Magnetic moments of EuAu4Sb12 (Im-3)

The starting structure is that of LaRu4Sb12 (Im-3), with La replaced by Eu, and Ru replaced by Au.

Method
VASP relaxed the atoms and the lattice in PBE+U, with PBE PAW potentials (Sb, Eu, Au), a 520 eV cutoff, Gaussian smearing of 0.1 eV, U = 6 eV on Eu f and 4×4×4 k-points along the computed cell's own vectors. The spins are collinear and spin–orbit coupling is left out, so no moment has an orbital part. An atom's moment is the part within a sphere round it, so the atoms' moments needn't add up to the cell's.

Computing times, on virtual CPUs of a shared Intel Xeon server
Method | k-points | Work | Runs | Total CPU time
PBE+U (VASP) | 4×4×4 | 1 cell of 17 atoms, relaxed | 2 | 26 min
A total includes any relaxation, mostly from another method's geometry, and further runs for band edges, spin states, other properties or references, whose cells and meshes can differ.

The PBE+U formation energy is against the pure elements, each relaxed by the same method, and has no fitted corrections. In a test on known compounds, such values lay typically 0.05 eV per atom from measured enthalpies, and over 0.18 in one case of ten. It doesn't show whether the crystal is stable against other compounds.

Structure
The crystal is cubic (Im-3). Its 17-atom cell in extended XYZ format, in Å:
17
Lattice="-4.9564 4.9564 4.9564 4.9564 -4.9564 4.9564 4.9564 4.9564 -4.9564" pbc="T T T"
Sb 6.468 0 1.496
Sb -1.512 4.956 3.46
Sb 1.512 4.956 3.46
Sb 3.445 0 1.496
Sb 0 1.496 6.468
Sb 4.956 3.46 -1.512
Sb 4.956 3.46 1.512
Sb 0 1.496 3.445
Sb 1.496 6.468 0
Sb 3.46 -1.512 4.956
Sb 3.46 1.512 4.956
Sb 1.496 3.445 0
Eu 0 0 0
Au 2.478 2.478 -2.478
Au -2.478 2.478 2.478
Au 2.478 -2.478 2.478
Au 2.478 2.478 2.478

Spin moments in μB, in the same order of atoms:
PBE+U: 0.00 0.00 0.00 0.00 0.00 0.00 0.00 0.00 0.00 0.00 0.00 0.00 6.76 0.00 0.00 0.00 0.00

Results
Property | Method and value
Net spin moment of the 17-atom cell | PBE+U gives 7.05 μB
Formation energy | PBE+U gives −0.114 eV/atom
Volume | PBE+U gives 28.65 Å³ per atom

In PBE+U the state given has parallel spins, and no gap or one of under 0.1 eV. Its spins started with sizes of 7 μB on Eu. The crystal was relaxed from a start with parallel spins. No other order was tried, so the true one is left open. The relaxation kept the symmetry of the atoms and their starting spins. Any distortions of under 0.02 Å were then averaged out.